Cubic MnFePdSi from first principles

The starting structure is that of MnCo2Ge (Fm-3m), with Co replaced by equal parts of Fe and Pd and Ge replaced by Si in one ordered arrangement.

The geometry is from PBEsol (420 eV cutoff) under symmetry constraints. Single-point runs followed with r2SCAN. Values from the machine-learned potential MACE-MPA-0 follow a separate relaxation.

Computing times, on virtual CPUs of a shared Intel Xeon (Granite Rapids) server
Method | k-points | One run
PBEsol | 11×11×11 | 55 s on 1 CPU
r2SCAN | 11×11×11 | 92 s on 1 CPU
MACE-MPA-0 | n/a | under 1 s on 1 CPU
One run is the wall time to compute the 4-atom cell from scratch, at fixed geometry with those k-points, plus any analysis of its bands, orbitals and charges, which differs between methods.

The density of states is a broadened average over interpolated bands, and can be 20% or more from the value at the Fermi level itself. The formation energy's elemental references include antiferromagnetic fcc Mn. The Fermi velocity is from interpolated bands, which at times puts it 10 to 20% too low. Bulk MnFePdSi was computed with parallel spins. At its relaxed geometry under PBEsol, the lower of two antiparallel starts ends about 85 meV per magnetic atom higher, and no other order was tried.

Cubic, F-43m (No. 216), with a = 5.809 Å
Si 4a (0, 0, 0)
Mn 4b (0, 0, 1/2)
Fe 4c (1/4, 1/4, 1/4)
Pd 4d (1/4, 1/4, 3/4)

At 0 K, PBEsol finds no imaginary vibration at the zone centre.

Property | PBEsol | MACE-MPA-0 | r2SCAN
Formation energy (eV/atom) | −0.284 | −0.256 | n/a
Spin moment per atom (μB) | 1.23 | n/a | 1.25
Volume per atom (Å³) | 12.25 | 12.67 | n/a
Bulk modulus (GPa) | 212 | 156 | n/a
Density of states at E_F (states/eV per atom) | 0.41 | n/a | 0.30
Shear modulus (GPa) | 71 | 49 | n/a
Debye temperature from elasticity (K) | 423 | 354 | n/a
Highest phonon at Γ (cm⁻¹) | 274 | 257 | n/a
Mean Fermi velocity (10⁵ m/s) | 4.2 | n/a | 5.4

It has no band gap in PBEsol, and the states at the Fermi level are mainly Fe d and Mn d.